Computed properties of Mn2HfTiO6 (R3)

The starting structure is that of NiTiO3 (R-3), with half of the Ti replaced by Hf and Ni replaced by Mn in one ordered arrangement.

How was it computed?
GPAW relaxed the cell in PBE, with GPAW's PBE PAW data sets, plane waves to 800 eV, Gaussian smearing of 0.02 eV. That geometry also served for the hybrid HSE06 (VASP) and PBE+U (VASP; U = 3 eV on Ti d, U = 3.9 eV on Mn d).

Computing times, on virtual CPUs of a shared server
Method | k-points | One run
PBE (GPAW) | 6×6×6 | 4.7 min on 8 CPUs
PBE+U (VASP) | 6×6×6 | not given
mBJ (VASP) | 6×6×6 | not given
HSE06 (VASP) | 3×3×3 | not given
One run is the wall time to compute the 10-atom cell from scratch, at fixed geometry with those k-points, plus any analysis of its bands, orbitals and charges, which differs between methods.

The HSE06 k-mesh misses a band edge, which was reached by a step of 0.13 eV along the PBE bands. The formation energy's elemental references include antiferromagnetic fcc Mn. Bulk Mn2HfTiO6 was computed with one antiparallel order, which can lower its symmetry. At its relaxed geometry under PBE, the parallel order ends about 60 meV per magnetic atom higher, and no other order was tried.

What does the calculation predict?
Property | Method and value
Band gap (eV) | PBE gives 1.45, HSE06 gives 3.58, PBE+U gives 2.77
Formation energy (eV/atom) | PBE gives −2.447
Volume per atom (Å³) | PBE gives 11.71
Harmonic-mean electron mass (m_e) | PBE gives 2.195, PBE+U gives 2.445

In PBE the valence edge is mainly Mn d; the conduction edge is mainly Ti d.

What is known of its stability?
At 0 K, the machine-learned potential SevenNet-l3i5 finds no imaginary vibration in a supercell of 80 atoms.

Where are the atoms?
The crystal is trigonal (R3). Its primitive cell in fractional coordinates:
a, b, c = 5.708, 5.708, 5.708 Å; α, β, γ = 55.27°, 55.27°, 55.27°
O 0.7604 0.0469 0.4542
O 0.0469 0.4542 0.7604
O 0.4542 0.7604 0.0469
O 0.2136 0.9495 0.5715
O 0.9495 0.5715 0.2136
O 0.5715 0.2136 0.9495
Ti 0.8523 0.8523 0.8523
Mn 0.3611 0.3611 0.3611
Mn 0.6431 0.6431 0.6431
Hf 0.1474 0.1474 0.1474